Relaxed structures: HfZrN2

Films of HfZrN2 with (110) faces were cut to different thicknesses. Each has the bulk's composition, and bare surfaces. Indices refer to the conventional cell of the ordered crystal (P4/mmm). On the cubic axes of the simpler crystal in which Zr and Hf aren't told apart, (110) is of the type {100}. The in-plane lattice was held at the bulk's, and all atoms relaxed.

The (110) surface of HfZrN2 (P4/mmm), 11.3 Å film, relaxed in PBEsol (Quantum ESPRESSO):
20
Lattice="4.5216 0 0 0 4.5259 0 0 0 22.0482" pbc="T T F"
N 0 2.263 6.401
N 2.261 0 6.461
Zr 0 0 6.604
Hf 2.261 2.263 6.623
N 0 0 8.767
Hf 2.261 0 8.774
Zr 0 2.263 8.754
N 2.261 2.263 8.768
Zr 0 0 11.024
N 2.261 0 11.024
N 0 2.263 11.024
Hf 2.261 2.263 11.024
N 0 0 13.281
Hf 2.261 0 13.274
Zr 0 2.263 13.295
N 2.261 2.263 13.281
Zr 0 0 15.444
Hf 2.261 2.263 15.425
N 2.261 0 15.587
N 0 2.263 15.647
